Crystal record: TiRuCuPt (P4mm)

This crystal was built from TiRuCuAl (P4mm; itself made from RuAl by substitution) by replacing Al by Pt.

Method
We optimised the atoms and lattice with plane-wave r2SCAN in our DFT code, keeping the symmetry. For comparison we relaxed it with PBEsol (our DFT code).

Computing times, on virtual CPUs of a shared Intel Xeon (Granite Rapids) server
Method | k-points | One run
r2SCAN (our DFT code) | 13×13×7 | 2.1 min on 1 CPU
r2SCAN (VASP) | 13×13×7 | not given
PBEsol (our DFT code) | 13×13×7 | 54 s on 1 CPU
r2SCAN+D3(BJ) (our DFT code) | 13×13×7 | 69 s on 1 CPU
One run is the wall time to compute the 4-atom cell from scratch, at fixed geometry with those k-points, plus any analysis of its bands, orbitals and charges, which differs between methods.

A machine-learned potential finds that this structure, once disturbed, distorts and gains at least 65 meV per atom. The plasma energy is the unscreened one, from the bands' slopes on the Fermi surface, which was sampled on a fine grid of its own, and not on the k-mesh. It is not the plasmon's energy, which is shifted by transitions between bands. Among metals that have been measured, Drude fits to optical data mostly come within 10% of such values for simple and noble metals. They are up to about 40% lower for transition metals and their compounds, and lower still for strongly correlated ones. The mean over directions is a root mean square. Spin-orbit coupling can matter with Pt: in tests on metals with 5d elements, it lowered the plasma energy by 5% typically and 17% at most. The product ρλ of resistivity and mean free path follows from the Fermi surface alone, which was sampled on a fine grid of its own, and not on the k-mesh. It assumes one mean free path λ for all electrons, and gives neither ρ nor λ by itself. The smaller it is, the less resistivity a thin film's or wire's surfaces add. As a guide to real films it is rough: among metals that have been measured, fits to resistivity against thickness match it for some, and are larger for most, at times tenfold. The mean over directions is a harmonic one, and can be far from the value in any one direction: here the values in the basal plane and along c differ by a factor of up to 2.1. Spin-orbit coupling can matter with Pt: in tests on W and Pt, it raised ρλ by 10 to 25%.

Structure
The crystal is tetragonal, P4mm (No. 99), with a = 3.162 Å, c = 5.649 Å. Its sites are Pt 1a (0, 0, 0.971); Ti 1a (0, 0, 0.504); Cu 1b (1/2, 1/2, 0.751); Ru 1b (1/2, 1/2, 0.275).

Stability
At 0 K, PBEsol finds it unstable against strain.

Properties
Property | r2SCAN | PBEsol
Formation energy (eV/atom) | −0.321 | −0.269
Volume per atom (Å³) | 14.12 | 13.88
Drude plasma energy (mean over directions), in eV | 3.37 | 3.30
Resistivity times mean free path, ρλ (mean over directions), in 10⁻¹⁶ Ω m² | 15.5 | 14.9

It has no band gap in r2SCAN, and the states at the Fermi level are mainly Ru d and Pt d.